Relaxed structures: V3CoNi2Si3

Films of V3CoNi2Si3 with (11-20) faces were cut to different thicknesses. Each has the bulk's composition, and bare surfaces. Indices refer to the conventional cell of the ordered crystal (P3m1). The in-plane lattice was held at the bulk's, and all atoms relaxed.

V3CoNi2Si3 (P3m1), relaxed in r2SCAN+rVV10:
{"group": "P3m1", "cell": {"a": 3.715, "c": 10.011}, "sites": [["Co", "1a", 0, 0, 0.6647], ["Ni", "1b", "1/3", "2/3", 0.9784], ["Ni", "1c", "2/3", "1/3", 0.3516], ["Si", "1a", 0, 0, 0.4302], ["Si", "1b", "1/3", "2/3", 0.7429], ["Si", "1c", "2/3", "1/3", 0.5818], ["V", "1a", 0, 0, 0.902], ["V", "1b", "1/3", "2/3", 0.2526], ["V", "1c", "2/3", "1/3", 0.0958]]}

The (11-20) surface of V3CoNi2Si3 (P3m1), 3.7 Å film, spin-polarized, relaxed in r2SCAN (doubtful):
18
Lattice="10.0376 0 0 0 6.4468 0 0 0 14.8577" pbc="T T F"
Ni 6.136 0.742 6.312
Si 3.972 1.464 6.39
Co 3.64 5.686 6.407
Ni 0.216 3.226 6.47
Si 2.778 3.498 6.516
V 8.966 0.913 6.597
V 7.454 3.008 6.632
Si 5.793 5.009 6.609
V 1.194 5.464 6.644
Si 5.793 1.786 8.249
V 1.194 2.241 8.213
V 7.454 6.232 8.225
Si 2.778 0.275 8.342
V 8.966 4.136 8.261
Ni 0.216 0.003 8.388
Co 3.64 2.462 8.451
Ni 6.136 3.965 8.546
Si 3.972 4.688 8.468

The (11-20) surface of V3CoNi2Si3 (P3m1), 3.7 Å film, spin-polarized, relaxed in PBEsol:
18
Lattice="9.9748 0 0 0 6.4354 0 0 0 14.8577" pbc="T T F"
Ni 6.318 1.297 6.396
Co 3.389 5.316 6.438
Si 4.029 1.072 6.476
Si 2.621 3.14 6.543
V 1.117 5.209 6.502
Si 5.702 5.504 6.542
Ni 0.216 3.019 6.606
V 8.889 0.866 6.659
V 7.618 3.536 6.842
V 7.618 0.318 8.015
V 8.889 4.084 8.199
Si 5.702 2.286 8.316
Ni 0.216 6.237 8.252
Si 2.621 6.357 8.315
V 1.117 1.992 8.356
Co 3.389 2.099 8.419
Si 4.029 4.29 8.382
Ni 6.318 4.514 8.461

The (11-20) surface of V3CoNi2Si3 (P3m1), 3.7 Å film, spin-polarized, relaxed in r2SCAN+rVV10 (doubtful):
18
Lattice="10.0098 0 0 0 6.4358 0 0 0 14.8577" pbc="T T F"
Si 5.77 4.825 6.343
Ni 6.087 0.641 6.41
Si 4.038 1.568 6.41
Ni 0.376 3.219 6.363
Co 3.705 5.764 6.41
Si 2.796 3.583 6.544
V 1.22 5.591 6.549
V 7.146 2.798 6.665
V 8.901 0.971 6.924
V 8.901 4.189 7.934
V 7.146 6.016 8.193
Si 2.796 0.365 8.314
V 1.22 2.373 8.308
Co 3.705 2.546 8.448
Ni 6.087 3.859 8.448
Si 4.038 4.786 8.448
Ni 0.376 0.001 8.495
Si 5.77 1.607 8.515

The (11-20) surface of V3CoNi2Si3 (P3m1), 5.6 Å film, relaxed in r2SCAN:
27
Lattice="10.0376 0 0 0 6.4468 0 0 0 16.7155" pbc="T T F"
Si 3.855 1.558 6.365
Ni 0.281 3.492 6.401
Si 2.717 3.679 6.418
Si 5.974 5.144 6.395
Ni 6.002 0.96 6.471
Co 3.805 5.717 6.507
V 8.38 5.786 6.527
V 1.134 5.524 7.209
V 8.065 2.366 7.252
V 7.157 0.07 8.358
Si 2.976 0.307 8.358
Ni 9.642 0.712 8.358
Si 5.649 2.239 8.358
Co 3.31 2.529 8.358
V 1.076 2.655 8.358
Ni 6.734 4.209 8.358
Si 4.396 4.548 8.358
V 9.123 4.536 8.358
V 8.065 2.366 9.464
V 1.134 5.524 9.507
Ni 6.002 0.96 10.244
Co 3.805 5.717 10.208
V 8.38 5.786 10.188
Si 3.855 1.558 10.35
Ni 0.281 3.492 10.315
Si 2.717 3.679 10.298
Si 5.974 5.144 10.321

The (11-20) surface of V3CoNi2Si3 (P3m1), 5.6 Å film, relaxed in PBEsol:
27
Lattice="9.9748 0 0 0 6.4354 0 0 0 16.7155" pbc="T T F"
Si 3.827 1.56 6.355
Ni 0.249 3.484 6.421
Si 2.686 3.69 6.427
Si 5.951 5.104 6.392
Ni 5.967 0.935 6.471
Co 3.785 5.714 6.505
V 8.358 5.822 6.54
V 1.112 5.524 7.212
V 8.029 2.339 7.255
V 7.108 0.062 8.358
Si 2.943 0.314 8.358
Ni 9.604 0.721 8.358
Si 5.616 2.216 8.358
Co 3.294 2.529 8.358
V 1.063 2.648 8.358
Ni 6.696 4.188 8.358
Si 4.363 4.549 8.358
V 9.058 4.524 8.358
V 8.029 2.339 9.461
V 1.112 5.524 9.504
Ni 5.967 0.935 10.245
Co 3.785 5.714 10.21
V 8.358 5.822 10.175
Ni 0.249 3.484 10.295
Si 2.686 3.69 10.288
Si 5.951 5.104 10.324
Si 3.827 1.56 10.361

The (11-20) surface of V3CoNi2Si3 (P3m1), 5.6 Å film, relaxed in r2SCAN+rVV10:
27
Lattice="10.0098 0 0 0 6.4358 0 0 0 16.7155" pbc="T T F"
Si 3.848 1.561 6.366
Ni 0.274 3.486 6.402
Si 2.705 3.677 6.416
Si 5.962 5.121 6.388
Ni 5.993 0.95 6.476
Co 3.797 5.712 6.507
V 8.364 5.766 6.525
V 8.034 2.367 7.246
V 1.13 5.523 7.209
V 7.136 0.068 8.358
Si 2.97 0.311 8.358
Ni 9.607 0.71 8.358
Si 5.631 2.234 8.358
Co 3.298 2.533 8.358
V 1.067 2.646 8.358
Ni 6.717 4.203 8.358
Si 4.386 4.548 8.358
V 9.103 4.519 8.358
V 8.034 2.367 9.47
V 1.13 5.523 9.506
Ni 5.993 0.95 10.239
Co 3.797 5.712 10.209
V 8.364 5.766 10.19
Si 3.848 1.561 10.349
Ni 0.274 3.486 10.313
Si 2.705 3.677 10.3
Si 5.962 5.121 10.327

The (11-20) surface of V3CoNi2Si3 (P3m1), 7.4 Å film, relaxed in r2SCAN:
36
Lattice="10.0376 0 0 0 6.4468 0 0 0 18.5732" pbc="T T F"
V 1.3 5.693 6.095
Si 4.167 1.043 6.502
Ni 6.478 1.04 6.492
V 9.273 1.312 6.499
Co 3.442 5.408 6.531
Si 2.346 3.449 6.633
Si 5.691 5.351 6.666
Ni 0.06 3.867 6.842
V 8.033 2.562 7.653
Ni 0.226 6.041 7.996
V 0.804 2.119 8.169
V 7.522 6.259 8.155
Si 5.552 2.122 8.275
Co 3.261 2.176 8.286
Si 4.11 4.311 8.418
Si 2.472 6.421 8.364
Ni 6.442 4.215 8.538
V 9.124 4.302 9.079
V 9.124 1.079 9.495
Ni 6.442 0.992 10.035
Si 4.11 1.087 10.155
Si 2.472 3.197 10.21
Si 5.552 5.346 10.298
Co 3.261 5.4 10.287
V 7.522 3.035 10.419
V 0.804 5.342 10.404
Ni 0.226 2.818 10.577
V 8.033 5.786 10.92
Ni 0.06 0.644 11.731
Si 2.346 0.226 11.94
Si 5.691 2.127 11.907
Co 3.442 2.185 12.042
Si 4.167 4.266 12.071
Ni 6.478 4.264 12.081
V 9.273 4.535 12.074
V 1.3 2.47 12.478

The (11-20) surface of V3CoNi2Si3 (P3m1), 7.4 Å film, relaxed in PBEsol:
36
Lattice="9.9748 0 0 0 6.4354 0 0 0 18.5732" pbc="T T F"
V 1.295 5.772 6.137
Ni 6.406 1.029 6.455
Si 4.092 1.08 6.467
V 9.217 1.286 6.496
Co 3.454 5.407 6.546
Si 2.29 3.482 6.633
Si 5.691 5.31 6.712
Ni 0.021 3.883 6.844
V 7.979 2.496 7.669
Ni 0.218 6.006 8.029
V 0.796 2.105 8.145
V 7.551 6.217 8.096
Si 5.512 2.124 8.241
Co 3.228 2.193 8.275
Si 4.093 4.316 8.441
Si 2.456 6.416 8.378
Ni 6.432 4.197 8.605
V 9.065 4.25 9.088
V 9.065 1.033 9.485
Ni 6.432 0.979 9.968
Si 4.093 1.098 10.132
Si 2.456 3.199 10.196
Si 5.512 5.342 10.333
Co 3.228 5.411 10.298
V 0.796 5.323 10.428
Ni 0.218 2.788 10.544
V 7.551 3 10.477
V 7.979 5.714 10.904
Ni 0.021 0.666 11.73
Si 2.29 0.265 11.941
Si 5.691 2.092 11.861
Co 3.454 2.19 12.028
Ni 6.406 4.247 12.118
Si 4.092 4.298 12.106
V 9.217 4.504 12.077
V 1.295 2.554 12.437

The (11-20) surface of V3CoNi2Si3 (P3m1), 7.4 Å film, relaxed in r2SCAN+rVV10:
36
Lattice="10.0098 0 0 0 6.4358 0 0 0 18.5732" pbc="T T F"
V 1.294 5.701 6.099
Si 4.145 1.047 6.496
Ni 6.458 1.039 6.485
V 9.25 1.311 6.496
Co 3.438 5.397 6.532
Si 2.332 3.443 6.628
Si 5.684 5.33 6.671
Ni 0.051 3.868 6.845
V 8.006 2.552 7.659
Ni 0.224 6.029 7.999
V 7.516 6.242 8.142
V 0.803 2.116 8.171
Si 5.535 2.119 8.27
Co 3.248 2.173 8.287
Si 4.099 4.304 8.421
Si 2.465 6.408 8.366
Ni 6.431 4.208 8.552
V 9.101 4.287 9.08
V 9.101 1.069 9.493
Ni 6.431 0.991 10.021
Si 4.099 1.086 10.152
Si 2.465 3.19 10.207
Si 5.535 5.337 10.303
Co 3.248 5.391 10.286
V 7.516 3.024 10.431
V 0.803 5.334 10.403
Ni 0.224 2.811 10.574
V 8.006 5.77 10.914
Ni 0.051 0.65 11.728
Si 2.332 0.225 11.945
Si 5.684 2.112 11.902
Co 3.438 2.179 12.041
Si 4.145 4.265 12.077
Ni 6.458 4.257 12.088
V 9.25 4.529 12.078
V 1.294 2.483 12.474
